Relaxed structures: GaAlNP

Films of GaAlNP with (11-20) faces were cut to different thicknesses. Each has the bulk's composition, and bare surfaces. The in-plane lattice was held at the bulk's, and all atoms relaxed.

GaAlNP (P3m1), relaxed in r2SCAN (VASP):
{"group": "P3m1", "cell": {"a": 3.49, "c": 11.593}, "sites": [["Al", "1a", 0, 0, 0.0238], ["Al", "1b", "1/3", "2/3", 0.2289], ["Ga", "1a", 0, 0, 0.5178], ["Ga", "1b", "1/3", "2/3", 0.7351], ["N", "1a", 0, 0, 0.187], ["N", "1a", 0, 0, 0.6873], ["P", "1b", "1/3", "2/3", 0.4322], ["P", "1b", "1/3", "2/3", 0.9379]]}

The (11-20) surface of GaAlNP (P3m1), 3.5 Å film, relaxed in r2SCAN (VASP):
16
Lattice="11.5915 0 0 0 6.0448 0 0 0 14.7401" pbc="T T F"
P 0.795 3.231 6.016
P 6.633 3.217 6.01
Ga 2.849 3.31 6.988
Al 8.691 3.252 7.024
N 3.778 4.88 7.147
Ga 5.615 4.818 7.265
N 9.558 4.769 7.345
Al 11.345 4.762 7.345
N 9.558 1.747 7.395
Al 11.345 1.739 7.395
Ga 5.615 1.796 7.475
N 3.778 1.857 7.593
Al 8.691 0.23 7.717
Ga 2.849 0.288 7.752
P 0.795 0.209 8.725
P 6.633 0.195 8.73

The (11-20) surface of GaAlNP (P3m1), 3.5 Å film, relaxed in PBEsol (Quantum ESPRESSO):
16
Lattice="11.6121 0 0 0 6.0264 0 0 0 14.7401" pbc="T T F"
P 0.803 3.208 5.992
P 6.638 3.201 5.993
Ga 2.85 3.293 6.99
Al 8.696 3.254 7.024
N 3.785 4.86 7.139
Ga 5.623 4.796 7.269
N 9.581 4.776 7.305
Al 11.376 4.753 7.324
Al 11.376 1.74 7.416
N 9.581 1.763 7.435
Ga 5.623 1.783 7.471
N 3.785 1.847 7.601
Al 8.696 0.241 7.716
Ga 2.85 0.28 7.75
P 0.803 0.194 8.748
P 6.638 0.188 8.747

The (11-20) surface of GaAlNP (P3m1), 5.2 Å film, relaxed in r2SCAN (VASP):
24
Lattice="11.5915 0 0 0 6.0448 0 0 0 16.4802" pbc="T T F"
P 6.579 2.835 6.082
P 0.703 2.87 6.091
Ga 5.577 4.798 6.635
Al 11.312 4.849 6.64
N 3.728 4.968 6.722
Ga 2.847 3.318 6.843
N 9.526 4.943 6.795
Al 8.725 3.31 6.868
Al 9.028 0.034 8.24
P 0.796 0.089 8.24
Ga 3.194 0.068 8.24
P 6.63 0.059 8.24
N 3.659 2.07 8.24
N 9.439 2.085 8.24
Ga 5.674 2.165 8.24
Al 11.379 2.182 8.24
Ga 2.847 3.318 9.638
Al 8.725 3.31 9.612
N 9.526 4.943 9.685
Ga 5.577 4.798 9.845
Al 11.312 4.849 9.84
N 3.728 4.968 9.758
P 6.579 2.835 10.398
P 0.703 2.87 10.389

The (11-20) surface of GaAlNP (P3m1), 5.2 Å film, relaxed in PBEsol (Quantum ESPRESSO):
24
Lattice="11.6121 0 0 0 6.0264 0 0 0 16.4802" pbc="T T F"
P 0.707 2.841 6.079
P 6.58 2.806 6.074
Ga 5.586 4.775 6.646
Al 11.343 4.83 6.645
N 3.735 4.956 6.718
N 9.545 4.937 6.784
Ga 2.843 3.314 6.851
Al 8.726 3.306 6.871
Al 9.059 0.046 8.24
P 0.811 0.101 8.24
Ga 3.211 0.07 8.24
P 6.649 0.063 8.24
N 3.666 2.062 8.24
N 9.454 2.075 8.24
Ga 5.677 2.173 8.24
Al 11.398 2.199 8.24
Ga 2.843 3.314 9.629
Al 8.726 3.306 9.609
N 9.545 4.937 9.696
Ga 5.586 4.775 9.834
Al 11.343 4.83 9.835
N 3.735 4.956 9.762
P 0.707 2.841 10.401
P 6.58 2.806 10.406

The (11-20) surface of GaAlNP (P3m1), 7.0 Å film, relaxed in r2SCAN (VASP):
32
Lattice="11.5915 0 0 0 6.0448 0 0 0 18.2203" pbc="T T F"
P 6.59 2.892 5.941
P 0.714 2.913 5.955
Ga 5.586 4.754 6.75
Al 11.304 4.789 6.746
N 3.742 4.896 6.938
Ga 2.771 3.287 6.959
Al 8.628 3.279 7.022
N 9.531 4.86 7.027
Ga 5.635 2.125 7.985
Al 11.356 2.129 8.002
N 3.661 2.05 8.189
N 9.453 2.037 8.199
P 0.762 0.075 8.279
Ga 3.164 0.086 8.27
P 6.611 0.067 8.291
Al 9.02 0.059 8.295
P 0.762 3.098 9.941
P 6.611 3.09 9.93
Al 9.02 3.081 9.925
Ga 3.164 3.108 9.95
N 3.661 5.072 10.031
N 9.453 5.059 10.021
Ga 5.635 5.148 10.235
Al 11.356 5.152 10.218
Al 8.628 0.257 11.199
N 9.531 1.838 11.193
Ga 2.771 0.264 11.261
N 3.742 1.874 11.282
Ga 5.586 1.732 11.47
Al 11.304 1.766 11.474
P 0.714 5.935 12.265
P 6.59 5.914 12.279

The (11-20) surface of GaAlNP (P3m1), 7.0 Å film, relaxed in PBEsol (Quantum ESPRESSO):
32
Lattice="11.6121 0 0 0 6.0264 0 0 0 18.2203" pbc="T T F"
P 0.723 2.893 5.933
P 6.588 2.874 5.919
Ga 5.595 4.73 6.778
Al 11.334 4.768 6.76
N 3.749 4.882 6.949
Ga 2.762 3.282 6.973
Al 8.614 3.276 7.033
N 9.549 4.847 7.027
Ga 5.639 2.119 7.971
Al 11.375 2.134 7.989
N 3.669 2.042 8.186
N 9.468 2.029 8.197
P 0.774 0.082 8.297
Ga 3.18 0.087 8.284
P 6.631 0.067 8.313
Al 9.051 0.064 8.308
P 0.774 3.095 9.923
Ga 3.18 3.1 9.936
P 6.631 3.081 9.907
Al 9.051 3.078 9.912
N 9.468 5.042 10.024
N 3.669 5.055 10.034
Ga 5.639 5.132 10.249
Al 11.375 5.147 10.231
Ga 2.762 0.269 11.247
Al 8.614 0.263 11.188
N 9.549 1.834 11.194
N 3.749 1.869 11.272
Ga 5.595 1.717 11.442
Al 11.334 1.754 11.46
P 0.723 5.906 12.287
P 6.588 5.888 12.301

The (11-20) surface of GaAlNP (P3m1), 8.7 Å film, relaxed in r2SCAN (VASP):
40
Lattice="11.5915 0 0 0 6.0448 0 0 0 19.9603" pbc="T T F"
P 6.583 2.843 5.975
P 0.698 2.865 5.973
Ga 5.547 4.737 6.65
Al 11.266 4.762 6.671
N 3.718 4.878 6.929
Ga 2.743 3.279 7.008
N 9.513 4.832 7.048
Al 8.597 3.263 7.102
Ga 5.631 2.124 8.041
Al 11.348 2.119 8.042
P 0.784 0.077 8.109
P 6.617 0.067 8.113
Al 8.994 0.028 8.349
Ga 3.148 0.054 8.312
N 3.651 2.049 8.303
N 9.446 2.03 8.331
P 0.718 3.049 9.98
Ga 3.152 3.099 9.98
P 6.615 3.057 9.98
Al 9.053 3.078 9.98
N 3.679 5.11 9.98
Ga 5.655 5.143 9.98
N 9.489 5.131 9.98
Al 11.39 5.155 9.98
Al 8.994 0.028 11.612
Ga 3.148 0.054 11.649
N 9.446 2.03 11.629
N 3.651 2.049 11.657
P 6.617 0.067 11.847
P 0.784 0.077 11.851
Ga 5.631 2.124 11.919
Al 11.348 2.119 11.919
Al 8.597 3.263 12.858
N 9.513 4.832 12.912
Ga 2.743 3.279 12.953
N 3.718 4.878 13.031
Ga 5.547 4.737 13.31
Al 11.266 4.762 13.289
P 6.583 2.843 13.985
P 0.698 2.865 13.987

The (11-20) surface of GaAlNP (P3m1), 8.7 Å film, relaxed in PBEsol (Quantum ESPRESSO):
40
Lattice="11.6121 0 0 0 6.0264 0 0 0 19.9603" pbc="T T F"
P 0.707 2.836 5.957
P 6.58 2.813 5.964
Ga 5.551 4.708 6.661
Al 11.293 4.736 6.677
N 3.721 4.866 6.934
Ga 2.729 3.279 7.029
N 9.528 4.818 7.047
Al 8.581 3.259 7.123
Ga 5.633 2.123 8.043
Al 11.367 2.123 8.037
P 0.798 0.081 8.109
P 6.633 0.066 8.111
Ga 3.165 0.061 8.317
N 3.658 2.047 8.309
N 9.461 2.02 8.335
Al 9.017 0.037 8.352
P 0.732 3.035 9.98
P 6.64 3.043 9.98
Ga 3.171 3.1 9.98
Al 9.089 3.083 9.98
N 3.692 5.099 9.98
Ga 5.667 5.128 9.98
N 9.506 5.112 9.98
Al 11.416 5.144 9.98
Al 9.017 0.037 11.608
Ga 3.165 0.061 11.643
N 9.461 2.02 11.625
N 3.658 2.047 11.651
P 6.633 0.066 11.849
P 0.798 0.081 11.851
Ga 5.633 2.123 11.917
Al 11.367 2.123 11.924
Al 8.581 3.259 12.838
Ga 2.729 3.279 12.931
N 9.528 4.818 12.913
N 3.721 4.866 13.027
Ga 5.551 4.708 13.299
Al 11.293 4.736 13.283
P 0.707 2.836 14.003
P 6.58 2.813 13.996
